Relaxed structures from a DFT study of Sc on Si's site in SiO2 (P3221)

They can include metastable forms and reference structures, such as a clean host or a free molecule. Learned potentials proposed many of the starting structures, and made any amorphous part.

A periodic cell (48 O, 1 Sc and 23 Si atoms, charge -1), relaxed in HSE06:
72
Lattice="-4.9196 -8.521 0 -9.8392 0 0 0 0 -10.8317" pbc="T T T"
Si -13.417 -6.227 -10.819
Si -6.134 -1.99 -10.789
O -11.923 -5.963 -10.288
O -9.534 -1.926 -10.291
O -7.016 -5.964 -10.169
O -4.679 -1.719 -10.153
O -2.211 -2.524 -9.761
O -9.463 -6.724 -9.694
O -7.124 -2.564 -9.657
O -4.555 -6.637 -9.601
Si -10.973 -6.61 -9.13
Si -8.628 -2.452 -9.051
Si -6.017 -6.398 -8.966
Si -3.62 -2.216 -9.048
O -11.502 -8.029 -8.712
O -9.144 -3.916 -8.567
O -6.51 -7.789 -8.326
O -4.12 -3.561 -8.327
O -10.969 -5.59 -7.854
O -3.447 -1.07 -7.94
O -6.008 -5.252 -7.828
O -8.771 -1.487 -7.818
Si -10.02 -4.414 -7.301
Si -7.422 -8.516 -7.219
Si -5.097 -4.096 -7.155
Sc -7.708 -0.002 -7.216
O -13.71 -7.046 -6.624
O -10.92 -3.249 -6.631
O -6.035 -2.913 -6.596
O -8.37 -7.447 -6.494
O -9.045 -4.953 -6.13
O -1.582 -0.717 -6.114
O -4.223 -4.606 -5.895
O -6.569 -0.479 -5.724
Si -10.925 -2.112 -5.484
Si -8.543 -6.29 -5.398
Si -3.718 -6.069 -5.401
Si -6.04 -1.901 -5.314
O -12.049 -5.967 -4.804
O -9.463 -1.878 -4.849
O -7.134 -5.972 -4.689
O -4.531 -1.793 -4.746
O -9.598 -6.779 -4.286
O -2.083 -2.554 -4.282
O -4.621 -6.579 -4.154
O -6.993 -2.554 -4.16
Si -11.058 -6.514 -3.661
Si -6.092 -6.437 -3.552
Si -8.486 -2.285 -3.629
Si -3.525 -2.291 -3.609
O -6.538 -7.863 -2.956
O -9.022 -3.649 -2.969
O -11.578 -7.849 -2.935
O -4.088 -3.635 -2.923
O -10.924 -5.395 -2.505
O -3.435 -1.152 -2.463
O -8.515 -1.111 -2.514
O -6.054 -5.337 -2.376
Si -12.513 -8.513 -1.806
Si -7.456 -8.515 -1.806
Si -9.983 -4.281 -1.844
Si -5.057 -4.223 -1.776
O -10.969 -3.159 -1.242
O -13.445 -7.396 -1.107
O -8.372 -7.373 -1.146
O -5.983 -3.087 -1.131
O -9.03 -4.89 -0.696
O -6.669 -0.651 -0.665
O -1.605 -0.632 -0.659
O -4.115 -4.86 -0.639
Si -11.004 -2.061 -0.063
Si -8.462 -6.229 -0.005

A periodic cell (48 O, 1 Sc and 23 Si atoms, net moment 1 μB), relaxed in HSE06:
72
Lattice="-4.9196 -8.521 0 -9.8392 0 0 0 0 -10.8317" pbc="T T T"
Si -6.117 -1.99 -10.797
O -9.522 -2.003 -10.378
O -11.99 -6.096 -10.226
O -7.028 -5.925 -10.166
O -4.675 -1.702 -10.14
O -2.199 -2.529 -9.753
O -9.462 -6.701 -9.706
O -7.108 -2.566 -9.662
O -4.598 -6.689 -9.607
Si -10.919 -6.493 -9.113
Si -8.63 -2.465 -9.115
Si -6.051 -6.403 -8.962
Si -3.613 -2.225 -9.045
O -11.451 -7.998 -8.611
O -9.12 -3.904 -8.539
O -6.563 -7.791 -8.341
O -4.114 -3.583 -8.348
O -8.822 -1.419 -7.948
O -3.468 -1.09 -7.917
O -10.947 -5.554 -7.819
O -5.998 -5.27 -7.816
Si -9.98 -4.369 -7.254
Si -7.451 -8.515 -7.214
Si -5.083 -4.108 -7.166
Sc -7.868 -0.054 -7.07
O -13.739 -7.026 -6.588
O -10.898 -3.216 -6.609
O -6.027 -2.923 -6.616
O -8.408 -7.442 -6.504
O -9.027 -4.941 -6.095
O -1.581 -0.686 -6.113
O -4.198 -4.582 -5.895
O -6.529 -0.497 -5.782
Si -10.919 -2.071 -5.466
Si -8.533 -6.298 -5.382
Si -3.713 -6.034 -5.367
Si -6.006 -1.929 -5.327
O -9.428 -1.815 -4.883
O -12.029 -5.979 -4.809
O -4.51 -1.805 -4.752
O -7.112 -5.997 -4.696
O -9.586 -6.788 -4.271
O -2.052 -2.521 -4.255
O -6.992 -2.543 -4.185
O -4.599 -6.546 -4.115
Si -11.05 -6.532 -3.652
Si -8.485 -2.283 -3.643
Si -3.509 -2.284 -3.597
Si -6.084 -6.433 -3.536
O -9.067 -3.644 -3.015
O -11.576 -7.878 -2.945
O -6.519 -7.861 -2.939
O -4.061 -3.639 -2.921
O -10.931 -5.428 -2.484
O -8.497 -1.141 -2.5
O -3.449 -1.136 -2.46
O -6.063 -5.32 -2.368
Si -10.007 -4.275 -1.869
Si -7.454 -8.512 -1.804
Si -5.043 -4.22 -1.782
Si -7.589 -0.007 -1.807
O -11.026 -3.18 -1.27
O -5.956 -3.063 -1.151
O -13.464 -7.412 -1.134
O -8.369 -7.362 -1.147
O -9.048 -4.867 -0.706
O -1.614 -0.638 -0.653
O -4.116 -4.872 -0.628
O -6.684 -0.627 -0.618
Si -11.022 -2.08 -0.091
Si -3.65 -6.27 -0.002
Si -8.449 -6.2 -0.035

A periodic cell (48 O, 1 Sc and 23 Si atoms, net moment 1 μB), relaxed in HSE06:
72
Lattice="-4.9196 -8.521 0 -9.8392 0 0 0 0 -10.8317" pbc="T T T"
Si -6.118 -1.984 -10.789
O -9.517 -2.017 -10.385
O -11.971 -6.09 -10.234
O -7.001 -5.942 -10.173
O -4.67 -1.709 -10.142
O -2.194 -2.539 -9.757
O -9.442 -6.687 -9.693
O -4.568 -6.703 -9.603
O -7.107 -2.537 -9.641
Si -10.904 -6.486 -9.113
Si -8.636 -2.462 -9.108
Si -6.027 -6.418 -8.965
Si -3.606 -2.229 -9.046
O -11.442 -7.99 -8.619
O -9.116 -3.906 -8.534
O -6.535 -7.809 -8.347
O -4.104 -3.584 -8.34
O -8.857 -1.417 -7.944
O -3.462 -1.086 -7.927
O -10.947 -5.55 -7.816
O -5.981 -5.284 -7.823
Si -7.445 -8.513 -7.222
Si -9.981 -4.363 -7.249
Si -5.078 -4.116 -7.165
Sc -7.882 -0.035 -7.109
O -13.769 -7.037 -6.558
O -10.899 -3.208 -6.61
O -6.039 -2.946 -6.618
O -8.392 -7.413 -6.538
O -9.031 -4.93 -6.084
O -1.607 -0.685 -6.098
O -4.192 -4.584 -5.892
O -6.511 -0.489 -5.862
Si -10.939 -2.071 -5.46
Si -8.529 -6.295 -5.392
Si -3.714 -6.034 -5.35
Si -6.016 -1.915 -5.359
O -9.46 -1.8 -4.858
O -12.026 -5.983 -4.808
O -4.526 -1.805 -4.764
O -7.111 -5.996 -4.694
O -9.584 -6.813 -4.295
O -2.076 -2.541 -4.26
O -7.012 -2.491 -4.208
O -4.595 -6.525 -4.087
Si -11.04 -6.55 -3.662
Si -8.498 -2.272 -3.639
Si -3.532 -2.289 -3.604
Si -6.089 -6.43 -3.527
O -11.582 -7.898 -2.967
O -9.056 -3.65 -3.02
O -6.524 -7.862 -2.94
O -4.089 -3.637 -2.916
O -10.897 -5.458 -2.485
O -8.507 -1.149 -2.477
O -3.462 -1.134 -2.475
O -6.083 -5.323 -2.353
Si -9.988 -4.291 -1.872
Si -5.06 -4.222 -1.77
Si -7.586 -0.01 -1.809
Si -2.538 -0.002 -1.81
O -11.02 -3.207 -1.27
O -13.447 -7.399 -1.143
O -8.367 -7.377 -1.134
O -5.973 -3.069 -1.133
O -9.02 -4.872 -0.711
O -1.612 -0.663 -0.672
O -4.122 -4.87 -0.622
O -6.673 -0.62 -0.621
Si -11.017 -2.099 -0.099
Si -3.632 -6.265 -0.004
Si -8.431 -6.206 -0.032

A periodic cell (48 O, 1 Sc and 23 Si atoms, charge +1, net moment 2 μB), relaxed in HSE06:
72
Lattice="-4.9196 -8.521 0 -9.8392 0 0 0 0 -10.8317" pbc="T T T"
Si -8.527 -6.393 -10.822
Si -10.891 -2.002 -10.795
Si -6.1 -1.971 -10.82
O -11.934 -5.778 -10.265
O -4.641 -1.752 -10.193
O -7.078 -6.188 -10.122
O -9.522 -1.703 -9.922
O -2.152 -2.521 -9.753
O -9.58 -6.838 -9.699
O -7.053 -2.593 -9.65
O -4.494 -6.684 -9.594
Si -11.061 -6.565 -9.118
Si -3.567 -2.184 -9.078
Si -6.008 -6.424 -8.989
Si -8.491 -2.553 -8.983
O -11.858 -7.889 -8.759
O -9.1 -3.951 -8.525
O -4.026 -3.503 -8.286
O -6.181 -7.852 -8.198
O -3.393 -0.941 -8.067
Sc -13.588 -8.135 -8.039
O -5.927 -5.251 -7.914
O -10.951 -5.599 -7.813
O -8.494 -1.62 -7.586
Si -10.014 -4.427 -7.252
Si -7.372 -8.49 -7.22
Si -4.989 -4.156 -7.182
O -10.874 -3.192 -6.674
O -8.279 -7.325 -6.617
O -6.002 -3.043 -6.605
O -13.653 -7.239 -6.42
O -6.709 -0.634 -6.292
O -9.035 -4.907 -6.068
O -1.655 -0.739 -6.074
O -4.14 -4.723 -5.95
Si -8.486 -6.267 -5.408
Si -11.04 -2.153 -5.447
Si -6.09 -1.971 -5.43
Si -3.655 -6.131 -5.296
O -4.672 -1.663 -4.755
O -11.987 -5.968 -4.743
O -7.065 -5.985 -4.713
O -9.677 -1.867 -4.667
O -2.294 -2.688 -4.399
O -9.539 -6.823 -4.322
O -7.15 -2.305 -4.308
O -4.58 -6.538 -4.036
Si -10.96 -6.495 -3.623
Si -3.659 -2.306 -3.646
Si -8.574 -2.208 -3.563
Si -6.092 -6.466 -3.518
O -6.565 -7.903 -2.969
O -4.294 -3.643 -3.014
O -11.495 -7.851 -2.927
O -8.86 -3.637 -2.894
O -10.797 -5.362 -2.481
O -3.396 -1.255 -2.456
O -8.511 -1.048 -2.447
O -6.152 -5.39 -2.313
Si -12.46 -8.462 -1.791
Si -9.822 -4.295 -1.783
Si -5.175 -4.225 -1.795
Si -2.518 -0.072 -1.809
O -6.071 -3.05 -1.176
O -8.426 -7.524 -1.126
O -13.363 -7.296 -1.124
O -10.666 -3.117 -1.085
O -1.522 -0.633 -0.656
O -8.923 -4.987 -0.646
O -4.218 -4.801 -0.62
O -6.672 -0.606 -0.604
Si -3.539 -6.123 -0.03

A periodic cell (48 O, 1 Sc and 23 Si atoms, net moment 1 μB), relaxed in DD-RSH-CAM:
72
Lattice="-4.9196 -8.521 0 -9.8392 0 0 0 0 -10.8317" pbc="T T T"
Si -6.135 -2.008 -10.801
O -9.592 -2.042 -10.314
O -12.014 -6.062 -10.23
O -7.038 -5.969 -10.123
O -4.74 -1.7 -10.096
O -2.277 -2.525 -9.82
O -9.485 -6.66 -9.743
O -7.163 -2.533 -9.702
O -4.596 -6.662 -9.633
Si -10.919 -6.428 -9.158
Si -8.646 -2.459 -9.102
Si -3.631 -2.179 -9.056
Si -6.017 -6.384 -8.955
O -11.444 -7.937 -8.653
O -9.093 -3.877 -8.494
O -6.49 -7.735 -8.272
O -4.106 -3.481 -8.283
O -8.783 -1.404 -7.962
O -3.408 -1.005 -8.01
O -10.926 -5.515 -7.869
O -5.923 -5.229 -7.862
Si -9.96 -4.379 -7.253
Si -7.4 -8.508 -7.223
Si -5.06 -4.085 -7.156
Sc -7.834 -0.041 -7.082
O -13.685 -7.019 -6.564
O -10.85 -3.251 -6.577
O -6.026 -2.97 -6.562
O -8.343 -7.477 -6.474
O -1.582 -0.756 -6.16
O -9.04 -5.02 -6.132
O -4.181 -4.6 -5.923
O -6.532 -0.549 -5.816
Si -10.939 -2.104 -5.467
Si -8.561 -6.341 -5.385
Si -3.727 -6.027 -5.359
Si -6.046 -1.952 -5.315
O -9.497 -1.835 -4.826
O -12.09 -5.973 -4.741
O -4.581 -1.837 -4.709
O -7.204 -6.012 -4.628
O -9.665 -6.826 -4.351
O -2.119 -2.526 -4.311
O -4.68 -6.511 -4.173
O -7.054 -2.523 -4.199
Si -11.065 -6.53 -3.655
Si -8.512 -2.259 -3.63
Si -3.533 -2.271 -3.606
Si -6.118 -6.403 -3.534
O -9.055 -3.593 -2.959
O -11.59 -7.838 -2.917
O -6.507 -7.805 -2.893
O -4.06 -3.588 -2.878
O -10.841 -5.434 -2.524
O -8.489 -1.105 -2.526
O -3.408 -1.101 -2.523
O -6.047 -5.278 -2.408
Si -9.957 -4.303 -1.86
Si -5.033 -4.22 -1.785
Si -7.577 -0.014 -1.812
Si -2.501 -0.007 -1.811
O -10.982 -3.269 -1.214
O -13.417 -7.452 -1.082
O -8.31 -7.425 -1.079
O -5.922 -3.11 -1.091
O -8.985 -4.931 -0.753
O -4.119 -4.929 -0.686
O -6.669 -0.684 -0.68
O -1.587 -0.728 -0.728
Si -11.042 -2.134 -0.098
Si -3.643 -6.277 -0.015
Si -8.422 -6.232 -0.031

A periodic cell (48 O, 1 Sc and 23 Si atoms, charge -1), relaxed in DD-RSH-CAM:
72
Lattice="-4.9196 -8.521 0 -9.8392 0 0 0 0 -10.8317" pbc="T T T"
Si -13.433 -6.254 -10.826
Si -6.146 -2.009 -10.791
O -11.978 -5.963 -10.26
O -9.604 -1.962 -10.243
O -7.066 -5.981 -10.12
O -4.742 -1.72 -10.099
O -9.519 -6.689 -9.751
O -2.287 -2.506 -9.82
O -7.181 -2.548 -9.712
O -4.606 -6.628 -9.65
Si -10.99 -6.572 -9.142
Si -8.645 -2.447 -9.055
Si -3.639 -2.177 -9.05
Si -6.023 -6.375 -8.967
O -11.495 -7.972 -8.695
O -9.125 -3.888 -8.532
O -6.494 -7.724 -8.267
O -4.101 -3.482 -8.276
O -3.397 -1.01 -8.005
O -10.944 -5.548 -7.895
O -5.943 -5.215 -7.873
O -8.735 -1.468 -7.85
Si -9.989 -4.425 -7.301
Si -7.388 -8.516 -7.22
Si -5.067 -4.086 -7.156
Sc -7.682 -0.002 -7.216
O -13.675 -7.063 -6.59
O -10.855 -3.288 -6.585
O -6.011 -2.956 -6.555
O -8.318 -7.506 -6.429
O -9.027 -5.035 -6.181
O -1.566 -0.783 -6.176
O -4.204 -4.634 -5.929
O -6.563 -0.535 -5.743
Si -10.932 -2.135 -5.484
Si -8.561 -6.33 -5.395
Si -3.734 -6.073 -5.395
Si -6.059 -1.938 -5.303
O -9.515 -1.887 -4.799
O -12.106 -5.98 -4.748
O -4.589 -1.827 -4.691
O -7.209 -5.99 -4.63
O -9.661 -6.78 -4.34
O -2.134 -2.536 -4.331
O -4.691 -6.542 -4.199
O -7.047 -2.554 -4.189
Si -11.07 -6.495 -3.658
Si -8.502 -2.258 -3.623
Si -3.532 -2.27 -3.608
Si -6.118 -6.4 -3.546
O -11.564 -7.795 -2.887
O -6.519 -7.796 -2.898
O -9.015 -3.581 -2.909
O -4.062 -3.578 -2.871
O -10.868 -5.361 -2.558
O -8.472 -1.066 -2.557
O -3.384 -1.107 -2.521
O -6.031 -5.278 -2.421
Si -12.484 -8.513 -1.806
Si -7.422 -8.516 -1.807
Si -9.955 -4.285 -1.841
Si -5.03 -4.22 -1.779
O -10.944 -3.219 -1.195
O -13.401 -7.442 -1.065
O -8.318 -7.418 -1.088
O -5.928 -3.123 -1.076
O -9.001 -4.947 -0.75
O -4.108 -4.928 -0.7
O -6.654 -0.706 -0.714
O -1.586 -0.7 -0.716
Si -11.03 -2.098 -0.068
Si -8.466 -6.249 -0.007

A periodic cell (48 O, 1 Sc and 23 Si atoms, net moment 1 μB), relaxed in DD-RSH-CAM:
72
Lattice="-4.9196 -8.521 0 -9.8392 0 0 0 0 -10.8317" pbc="T T T"
Si -6.127 -2.007 -10.8
O -9.588 -2.042 -10.332
O -12.047 -6.09 -10.195
O -7.08 -5.941 -10.116
O -4.737 -1.702 -10.087
O -9.522 -6.669 -9.763
O -2.272 -2.512 -9.81
O -4.65 -6.678 -9.662
O -7.16 -2.554 -9.717
Si -10.94 -6.437 -9.143
Si -8.643 -2.461 -9.12
Si -6.053 -6.378 -8.963
Si -3.632 -2.187 -9.048
O -11.439 -7.95 -8.607
O -9.102 -3.871 -8.502
O -6.542 -7.726 -8.282
O -4.097 -3.506 -8.297
O -8.777 -1.399 -7.984
O -3.418 -1.03 -7.981
O -10.919 -5.513 -7.865
O -5.934 -5.234 -7.862
Si -9.951 -4.379 -7.251
Si -7.414 -8.515 -7.214
Si -5.055 -4.096 -7.163
Sc -7.843 -0.057 -7.051
O -13.708 -7.039 -6.563
O -10.834 -3.252 -6.561
O -6.007 -2.968 -6.568
O -8.355 -7.498 -6.442
O -1.562 -0.752 -6.171
O -9.011 -5.019 -6.145
O -4.179 -4.61 -5.927
O -6.53 -0.559 -5.788
Si -10.924 -2.094 -5.463
Si -8.551 -6.335 -5.379
Si -3.728 -6.038 -5.366
Si -6.029 -1.964 -5.309
O -12.083 -5.993 -4.759
O -9.475 -1.825 -4.834
O -4.568 -1.842 -4.695
O -7.185 -6.013 -4.637
O -9.648 -6.788 -4.324
O -2.101 -2.504 -4.299
O -4.665 -6.509 -4.162
O -7.045 -2.551 -4.207
Si -11.064 -6.516 -3.653
Si -8.499 -2.262 -3.634
Si -3.516 -2.266 -3.595
Si -6.108 -6.396 -3.531
O -9.062 -3.584 -2.958
O -11.567 -7.825 -2.901
O -6.502 -7.793 -2.882
O -4.033 -3.588 -2.869
O -10.88 -5.397 -2.538
O -8.458 -1.101 -2.539
O -3.398 -1.092 -2.517
O -6.038 -5.265 -2.411
Si -9.983 -4.281 -1.867
Si -7.422 -8.511 -1.805
Si -5.017 -4.216 -1.785
Si -7.563 -0.008 -1.809
O -11.003 -3.238 -1.227
O -13.422 -7.453 -1.093
O -8.317 -7.403 -1.089
O -5.902 -3.098 -1.097
O -9.025 -4.922 -0.754
O -4.11 -4.934 -0.687
O -6.665 -0.679 -0.67
O -1.597 -0.704 -0.712
Si -11.048 -2.116 -0.097
Si -3.663 -6.292 -0.012
Si -8.453 -6.219 -0.036

A periodic cell (48 O, 1 Sc and 23 Si atoms, charge +1, net moment 2 μB), relaxed in DD-RSH-CAM:
72
Lattice="-4.9196 -8.521 0 -9.8392 0 0 0 0 -10.8317" pbc="T T T"
Si -8.5 -6.398 -10.794
Si -6.146 -1.952 -10.819
O -11.964 -5.822 -10.269
O -4.774 -1.678 -10.08
O -7.1 -6.176 -10.025
O -9.67 -1.892 -10.012
O -2.331 -2.562 -9.913
O -9.604 -6.818 -9.733
O -7.165 -2.567 -9.723
O -4.498 -6.661 -9.56
Si -11.065 -6.571 -9.15
Si -8.602 -2.642 -9.113
Si -3.615 -2.128 -9.09
Si -5.986 -6.361 -8.938
O -11.853 -7.88 -8.765
O -9.103 -4.009 -8.53
O -4.053 -3.373 -8.208
O -3.243 -0.884 -8.171
O -6.12 -7.762 -8.124
Sc -13.565 -8.063 -7.988
O -10.958 -5.615 -7.862
O -5.882 -5.161 -7.919
O -8.562 -1.639 -7.757
Si -9.99 -4.511 -7.27
Si -7.269 -8.518 -7.224
Si -5.015 -4.051 -7.141
O -10.79 -3.292 -6.631
O -6.024 -2.959 -6.564
O -8.189 -7.464 -6.507
O -13.656 -7.102 -6.436
O -9.012 -5.063 -6.156
O -1.526 -0.856 -6.189
O -6.609 -0.515 -6.039
O -4.173 -4.641 -5.93
Si -10.982 -2.222 -5.458
Si -8.507 -6.362 -5.397
Si -6.08 -1.917 -5.362
Si -3.687 -6.037 -5.292
O -12.046 -5.928 -4.706
O -9.634 -1.948 -4.677
O -4.65 -1.751 -4.703
O -7.164 -5.997 -4.634
O -9.63 -6.88 -4.396
O -2.263 -2.662 -4.424
O -7.125 -2.306 -4.249
O -4.644 -6.462 -4.089
Si -10.995 -6.507 -3.656
Si -3.597 -2.298 -3.634
Si -6.112 -6.39 -3.504
Si -8.55 -2.208 -3.55
O -11.567 -7.804 -2.918
O -6.52 -7.797 -2.893
O -4.155 -3.596 -2.896
O -8.844 -3.584 -2.817
O -10.698 -5.404 -2.547
O -3.331 -1.173 -2.538
O -8.536 -1.01 -2.493
O -6.111 -5.275 -2.366
Si -12.501 -8.455 -1.805
Si -9.8 -4.34 -1.797
Si -5.113 -4.194 -1.773
Si -2.468 -0.051 -1.816
O -13.379 -7.334 -1.073
O -10.758 -3.264 -1.119
O -5.981 -3.039 -1.125
O -8.333 -7.552 -1.04
O -8.906 -5.032 -0.669
O -1.496 -0.735 -0.747
O -6.714 -0.637 -0.662
O -4.245 -4.865 -0.606
Si -11.006 -2.122 -0.059
Si -3.563 -6.156 -0.011

A periodic cell (48 O and 24 Si atoms), relaxed in DD-RSH-CAM:
72
Lattice="-4.9196 -8.521 0 -9.8392 0 0 0 0 -10.8317" pbc="T T T"
Si -13.475 -6.325 -10.82
Si -6.074 -2.065 -10.825
Si -10.984 -2.026 -10.822
O -7.138 -6.052 -10.141
O -12.07 -6.046 -10.13
O -9.569 -1.778 -10.138
O -4.659 -1.81 -10.146
O -4.687 -6.766 -9.706
O -9.604 -6.724 -9.726
O -7.116 -2.505 -9.703
O -2.192 -2.451 -9.7
Si -11.007 -6.471 -9.023
Si -6.094 -6.488 -9.019
Si -8.525 -2.23 -9.02
Si -3.611 -2.227 -9.021
O -11.478 -7.811 -8.31
O -6.583 -7.811 -8.285
O -9.027 -3.561 -8.315
O -4.067 -3.578 -8.314
O -10.888 -5.318 -7.931
O -5.957 -5.319 -7.944
O -8.392 -1.081 -7.927
O -3.522 -1.069 -7.929
Si -12.401 -8.51 -7.218
Si -7.528 -8.506 -7.205
Si -5.018 -4.253 -7.227
Si -9.964 -4.235 -7.219
O -13.338 -7.436 -6.514
O -8.467 -7.42 -6.518
O -5.93 -3.151 -6.532
O -10.885 -3.139 -6.525
O -4.129 -4.961 -6.111
O -9.061 -4.931 -6.107
O -6.561 -0.672 -6.114
O -1.714 -0.677 -6.082
Si -8.591 -6.281 -5.413
Si -3.66 -6.306 -5.405
Si -6.105 -2.028 -5.421
Si -1.214 -2.021 -5.399
O -12.116 -6.051 -4.669
O -7.187 -6.039 -4.71
O -4.734 -1.776 -4.655
O -9.655 -1.744 -4.691
O -7.196 -2.5 -4.36
O -4.738 -6.77 -4.329
O -9.647 -6.732 -4.312
O -2.27 -2.512 -4.312
Si -11.039 -6.496 -3.587
Si -6.134 -6.515 -3.616
Si -3.661 -2.256 -3.582
Si -8.578 -2.235 -3.623
O -6.62 -7.865 -2.932
O -11.487 -7.846 -2.877
O -9.064 -3.581 -2.931
O -4.144 -3.613 -2.909
O -10.898 -5.356 -2.484
O -5.986 -5.39 -2.496
O -8.4 -1.119 -2.504
O -3.506 -1.138 -2.458
Si -9.959 -4.268 -1.805
Si -5.053 -4.307 -1.8
Si -7.488 -0.034 -1.789
Si -2.583 -0.026 -1.794
O -13.34 -7.486 -1.071
O -8.423 -7.456 -1.091
O -10.87 -3.179 -1.083
O -5.963 -3.218 -1.084
O -9.013 -4.957 -0.722
O -4.119 -4.998 -0.714
O -6.562 -0.726 -0.694
O -1.624 -0.685 -0.704
Si -8.546 -6.297 -0.004

A periodic cell (48 O, 1 Sc and 23 Si atoms, charge +3), relaxed in HSE06:
72
Lattice="-4.9196 -8.521 0 -9.8392 0 0 0 0 -10.8317" pbc="T T T"
Si -1.44 -1.911 -10.803
O -9.732 -1.952 -10.311
O -4.852 -1.813 -10.212
O -9.703 -6.63 -10.074
O -12.227 -5.822 -10.058
O -7.184 -5.756 -10.084
O -4.793 -6.844 -9.861
Si -8.787 -3.165 -9.881
O -7.273 -2.717 -9.861
O -2.355 -2.253 -9.525
Si -11.088 -6.59 -9.265
Si -6.144 -6.497 -9.084
Si -3.872 -2.198 -9.019
O -11.382 -8.084 -8.773
O -9.24 -3.913 -8.564
O -6.856 -7.843 -8.538
O -4.243 -3.547 -8.266
O -3.94 -0.954 -7.885
O -10.72 -5.903 -7.768
O -5.899 -5.546 -7.816
Si -9.972 -4.508 -7.257
Si -2.657 -0.052 -7.33
Sc -10.533 -8.177 -7.129
Si -4.921 -4.474 -7.148
O -10.975 -3.442 -6.601
O -8.55 -7.535 -6.466
O -1.639 -0.863 -6.443
O -3.746 -5.226 -6.332
O -6.868 -1.194 -6.339
O -8.872 -4.957 -6.167
O -5.81 -3.563 -6.159
O -12.29 -7.581 -6.014
O -7.91 -0.373 -5.831
Si -11.083 -2.18 -5.584
Si -8.416 -6.27 -5.371
Si -13.091 -6.255 -5.23
Si -6.181 -2.339 -5.23
O -6.905 -6.208 -4.897
O -9.677 -1.909 -4.869
O -4.868 -1.592 -4.693
O -2.37 -2.392 -4.469
O -4.433 -6.875 -4.371
O -11.874 -5.667 -4.377
O -9.459 -6.641 -4.206
O -7.276 -2.641 -4.141
Si -5.874 -6.562 -3.698
Si -8.729 -2.177 -3.604
Si -3.692 -2.043 -3.634
Si -10.837 -6.437 -3.385
O -11.421 -7.87 -2.963
O -6.346 -7.891 -2.944
O -4.096 -3.413 -2.911
O -9.315 -3.44 -2.8
O -5.848 -5.317 -2.696
O -8.59 -0.917 -2.628
O -3.543 -0.83 -2.588
O -10.662 -5.53 -2.052
Si -12.5 -8.43 -1.88
Si -7.467 -8.309 -1.874
Si -5.085 -4.159 -1.887
Si -10.18 -4.069 -1.642
O -8.237 -6.951 -1.374
O -13.315 -7.184 -1.276
O -6.153 -3.09 -1.33
O -11.329 -3.124 -1.063
O -6.807 -0.651 -0.683
O -4.291 -4.78 -0.631
O -1.851 -0.5 -0.602
O -9.051 -4.387 -0.351
Si -3.742 -6.175 -0.055
Si -8.506 -6.038 -0.09
Si -6.261 -2.041 -0.115

A periodic cell (48 O, 1 Sc and 23 Si atoms, charge +2, net moment 1 μB), relaxed in HSE06:
72
Lattice="-4.9196 -8.521 0 -9.8392 0 0 0 0 -10.8317" pbc="T T T"
O -9.742 -1.882 -10.359
O -7.238 -5.689 -10.1
O -4.829 -1.89 -10.091
O -12.264 -5.918 -10.032
O -4.881 -6.809 -9.888
O -9.74 -6.569 -9.948
Si -8.812 -3.1 -9.9
O -7.294 -2.693 -9.92
O -2.322 -2.333 -9.556
Si -11.121 -6.544 -9.096
Si -6.207 -6.424 -9.088
Si -3.8 -2.265 -8.936
O -11.371 -8.02 -8.568
O -6.929 -7.751 -8.514
O -9.218 -3.777 -8.537
O -4.15 -3.579 -8.119
O -5.954 -5.44 -7.852
O -10.883 -5.602 -7.783
O -3.83 -1.019 -7.838
Si -7.607 -8.493 -7.284
Si -10.003 -4.363 -7.251
Si -4.804 -4.624 -7.09
Sc -5.726 -0.176 -6.966
O -6.502 -1.868 -6.697
O -13.436 -8.422 -6.605
O -3.631 -5.614 -6.601
O -10.907 -3.23 -6.557
O -8.683 -7.549 -6.446
O -1.599 -0.664 -6.361
O -8.924 -4.923 -6.177
O -12.453 -7.873 -5.882
O -5.388 -4.007 -5.726
Si -1.169 -1.989 -5.527
Si -8.499 -6.258 -5.4
Si -6.05 -2.586 -5.354
Si -13.118 -6.403 -5.275
O -6.979 -6.24 -4.933
O -9.588 -1.729 -4.824
O -4.859 -1.623 -4.736
O -11.895 -5.771 -4.462
O -2.293 -2.245 -4.413
O -4.497 -6.806 -4.345
O -7.211 -2.746 -4.258
O -9.457 -6.579 -4.153
Si -5.948 -6.492 -3.714
Si -8.596 -2.211 -3.653
Si -3.687 -1.99 -3.654
Si -10.859 -6.408 -3.386
O -11.384 -7.84 -2.913
O -6.409 -7.785 -2.877
O -9.276 -3.459 -2.872
O -4.03 -3.379 -2.921
O -5.9 -5.222 -2.743
O -8.398 -1.035 -2.581
O -3.603 -0.77 -2.594
O -10.755 -5.443 -2.089
Si -5.036 -4.141 -1.925
Si -12.414 -8.464 -1.829
Si -7.549 -8.25 -1.849
Si -10.183 -4.008 -1.7
O -8.359 -6.926 -1.321
O -6.055 -3.057 -1.314
O -13.344 -7.301 -1.231
O -11.313 -3.018 -1.161
O -4.227 -4.841 -0.72
O -6.655 -0.61 -0.63
O -1.947 -0.46 -0.572
O -9.121 -4.344 -0.352
Si -3.751 -6.23 -0.056
Si -6.196 -2.04 -0.08
Si -8.597 -6.001 -0.035
Si -1.458 -1.872 -0.001
